Relaxed structures: AuCl3

Hydrostatic pressure was applied to AuCl3. The atoms and the lattice relaxed at each pressure.

AuCl3 (P21/c), relaxed in r2SCAN+D3(BJ) (VASP):
{"group": "P2_1/c", "cell": {"a": 6.457, "b": 10.979, "c": 6.326, "beta": 112.55}, "sites": [["Au", "4e", 0.0321, 0.588, 0.7375], ["Cl", "4e", 0.2076, 0.1608, 0.6086], ["Cl", "4e", 0.2642, 0.5045, 0.5652], ["Cl", "4e", 0.3258, 0.6711, 0.0255]]}

AuCl3 (P21/c), at 2 GPa, relaxed in r2SCAN+D3(BJ) (VASP):
{"group": "P2_1/c", "cell": {"a": 6.176, "b": 10.657, "c": 6.019, "beta": 109.9}, "sites": [["Au", "4e", 0.014, 0.5897, 0.7432], ["Cl", "4e", 0.2489, 0.1638, 0.604], ["Cl", "4e", 0.2728, 0.5015, 0.5784], ["Cl", "4e", 0.2988, 0.6723, 0.052]]}

AuCl3 (P21/c), at 2 GPa, relaxed in rev-vdW-DF2 (Quantum ESPRESSO):
{"group": "P2_1/c", "cell": {"a": 6.145, "b": 10.718, "c": 6.067, "beta": 110.21}, "sites": [["Au", "4e", 0.0151, 0.5902, 0.7445], ["Cl", "4e", 0.2514, 0.1627, 0.6005], ["Cl", "4e", 0.2763, 0.5023, 0.5779], ["Cl", "4e", 0.305, 0.6747, 0.054]]}

AuCl3 (P21/c), at 2 GPa, relaxed in HSE06+D3 (VASP):
{"group": "P2_1/c", "cell": {"a": 6.337, "b": 10.651, "c": 6.349, "beta": 114.0}, "sites": [["Au", "4e", 0.0425, 0.5882, 0.7395], ["Cl", "4e", 0.1913, 0.161, 0.6009], ["Cl", "4e", 0.2671, 0.5071, 0.5588], ["Cl", "4e", 0.3479, 0.6728, 0.0263]]}

AuCl3 (P21/c), at 4 GPa, relaxed in r2SCAN+D3(BJ) (VASP):
{"group": "P2_1/c", "cell": {"a": 6.011, "b": 10.418, "c": 5.888, "beta": 108.33}, "sites": [["Au", "4e", 0.0036, 0.5906, 0.7459], ["Cl", "4e", 0.2723, 0.1653, 0.6015], ["Cl", "4e", 0.2772, 0.001, 0.0855], ["Cl", "4e", 0.2825, 0.6728, 0.0652]]}

AuCl3 (P21/c), at 4 GPa, relaxed in rev-vdW-DF2 (Quantum ESPRESSO):
{"group": "P2_1/c", "cell": {"a": 5.968, "b": 10.448, "c": 5.922, "beta": 108.23}, "sites": [["Au", "4e", 0.0024, 0.5912, 0.7473], ["Cl", "4e", 0.2791, 0.1644, 0.5973], ["Cl", "4e", 0.2807, 0.0012, 0.0861], ["Cl", "4e", 0.2843, 0.6749, 0.0686]]}

AuCl3 (P21/c), at 4 GPa, relaxed in HSE06+D3 (VASP):
{"group": "P2_1/c", "cell": {"a": 6.156, "b": 10.464, "c": 6.072, "beta": 112.18}, "sites": [["Au", "4e", 0.0294, 0.59, 0.7442], ["Cl", "4e", 0.2202, 0.1631, 0.595], ["Cl", "4e", 0.2732, 0.5059, 0.5676], ["Cl", "4e", 0.3287, 0.6739, 0.0472]]}

AuCl3 (P21/c), at 4 GPa, relaxed in vdW-DF2 (SIESTA):
{"group": "P2_1/c", "cell": {"a": 6.16, "b": 10.664, "c": 6.152, "beta": 109.43}, "sites": [["Au", "4e", 0.0084, 0.5942, 0.7522], ["Cl", "4e", 0.2711, 0.1632, 0.581], ["Cl", "4e", 0.2866, 0.5008, 0.5837], ["Cl", "4e", 0.3027, 0.6789, 0.077]]}

AuCl3 (P21/c), at 8 GPa, relaxed in r2SCAN+D3(BJ) (VASP):
{"group": "P2_1/c", "cell": {"a": 5.815, "b": 10.072, "c": 5.757, "beta": 106.95}, "sites": [["Au", "4e", 0.0053, 0.0918, 0.7504], ["Cl", "4e", 0.2694, 0.6739, 0.0803], ["Cl", "4e", 0.2824, 0.0036, 0.0913], ["Cl", "4e", 0.2948, 0.1662, 0.5946]]}

AuCl3 (P21/c), at 8 GPa, relaxed in HSE06+D3 (VASP):
{"group": "P2_1/c", "cell": {"a": 5.868, "b": 10.144, "c": 5.779, "beta": 108.13}, "sites": [["Au", "4e", 0.0011, 0.5918, 0.7468], ["Cl", "4e", 0.278, 0.1665, 0.597], ["Cl", "4e", 0.2801, 0.673, 0.0726], ["Cl", "4e", 0.2807, 0.0011, 0.0878]]}

AuCl3 (P21/c), at 8 GPa, relaxed in vdW-DF2 (SIESTA):
{"group": "P2_1/c", "cell": {"a": 5.926, "b": 10.259, "c": 6.004, "beta": 106.19}, "sites": [["Au", "4e", 0.0131, 0.0945, 0.746], ["Cl", "4e", 0.2643, 0.6763, 0.0934], ["Cl", "4e", 0.2894, 0.0055, 0.0952], ["Cl", "4e", 0.3146, 0.1652, 0.5816]]}
